Relaxed structures: In2SeS

In In2SeS, every In atom was replaced by Al or Ga. Each began in the structure of In2SeS, and the atoms and the lattice relaxed within its symmetry.

Ga2SeS (Pmn21), relaxed in PBE (VASP):
{"group": "Pmn2_1", "cell": {"a": 3.793, "b": 9.279, "c": 5.784}, "sites": [["Ga", "2a", 0, 0.6263, 0.0591], ["Ga", "2a", 0, 0.8802, 0.9187], ["S", "2a", 0, 0.0718, 0.1899], ["Se", "2a", 0, 0.3993, 0.8322]]}
